Computed properties of Pt8Si3Ge (P4/mmm)

This crystal was modelled from Pt2Si (I4/mmm) by replacing 25% of the Si by Ge in an ordered pattern.

Method
The DFT code relaxed the cell in PBE, with the DFT code's soft PAW datasets, plane waves to 420 eV, Gaussian smearing of 0.1 eV. A copy was also relaxed with the machine-learned potential PET-OMAD-S and r2SCAN+D3(BJ)-ATM.

Computing times, on virtual CPUs of a shared Intel Xeon (Granite Rapids) server
Method | k-points | One run
PBE | 6×6×5 | 85 s on 1 CPU
r2SCAN+D3(BJ)-ATM | 6×6×5 | 39 s on 1 CPU
PET-OMAD-S | n/a | under 1 s on 1 CPU
One run is the wall time to compute the 12-atom cell from scratch, at fixed geometry with those k-points, plus any analysis of its bands, orbitals and charges, which differs between methods.

The density of states is a broadened average over interpolated bands, and can be 20% or more from the value at the Fermi level itself. PBE: This metal's shear constants change too much with the k-mesh or smearing to give.

Structure
data_Pt8Si3Ge
_symmetry_space_group_name_H-M 'P4/mmm'
_symmetry_Int_Tables_number 123
_cell_length_a 5.623
_cell_length_b 5.623
_cell_length_c 6.121
_cell_angle_alpha 90
_cell_angle_beta 90
_cell_angle_gamma 90
loop_
_atom_site_label
_atom_site_fract_x
_atom_site_fract_y
_atom_site_fract_z
Ge1 0 0 0
Si1 0 0.5 0.5
Si2 0.5 0.5 0
Pt1 0.2527 0.2527 0.2553

Properties
Method | Formation energy (eV/atom) | Volume per atom (Å³) | Bulk modulus (GPa) | Density of states within 0.4 eV of E_F (states/eV per atom)
PBE | −0.633 | 16.13 | 198 | 0.28
PET-OMAD-S | −0.655 | 15.55 | 211 | n/a
r2SCAN+D3(BJ)-ATM | −0.689 | 15.63 | n/a | 0.25

It has no band gap in PBE, and the states at the Fermi level are mainly Pt d and Si p.

Stability
At 0 K, PBE finds no imaginary vibration at the zone centre. Its PBE energy of mixing from Pt2Si and Pt2Ge in the I4/mmm structure is +3 meV/atom.